Cubic LaSc3P4 from first principles

LaSc3P4 was built from LaP (Fm-3m) by replacing 75% of the La by Sc in an ordered pattern.

Method
Structure relaxed by PBEsol in the program VASP. Relaxed separately: the machine-learned potential PET-OMAD-S.

Computing times, on virtual CPUs of a shared Intel Xeon server
Method | k-points | One run
PBEsol (VASP) | 6×6×6 | 62 s on 1 CPU
PET-OMAD-S | n/a | under 1 s on 1 CPU
One run is the wall time to compute the 8-atom cell from scratch, at fixed geometry with those k-points, plus any analysis of its bands, orbitals and charges, which differs between methods.

The formation energy's elemental references include orthorhombic P. The thermal expansion is from quasi-harmonic theory to first order, for the perfect crystal. Against 85 measured crystals, PBEsol's mean coefficient was typically 8% off in insulators and 12% in metals, mostly too low, and one time in ten a quarter off or more. The phonons were computed in supercells, with k-meshes of their own. The heat capacity is that of harmonic phonons and any free electrons at the static lattice, with the work of expansion. Against 97 measured crystals, PBEsol's heat capacity was typically 1.5% off, and one time in ten 5% or more.

Properties
Property | PBEsol | PET-OMAD-S
Formation energy (eV/atom) | −1.395 | n/a
Volume per atom (Å³) | 20.49 | 20.63
Mean linear thermal expansion coefficient at 300 K (10⁻⁶/K) | 10.9 | n/a
Heat capacity at constant pressure at 300 K (J/(K·mol of atoms)) | 23.0 | n/a

It has no band gap in PBEsol.

Stability
At 0 K, PBEsol finds no imaginary vibration at the zone centre, though PET-OMAD-S finds it unstable, with imaginary vibration at the zone centre (down to 31i cm⁻¹). Its PBEsol energy of mixing from LaP and ScP in the Fm-3m structure is +156 meV/atom.

Structure
data_LaSc3P4
_symmetry_space_group_name_H-M 'Pm-3m'
_symmetry_Int_Tables_number 221
_cell_length_a 5.473
_cell_length_b 5.473
_cell_length_c 5.473
_cell_angle_alpha 90
_cell_angle_beta 90
_cell_angle_gamma 90
loop_
_atom_site_label
_atom_site_fract_x
_atom_site_fract_y
_atom_site_fract_z
P1 0 0.5 0.5
P2 0 0 0
Sc1 0 0 0.5
La1 0.5 0.5 0.5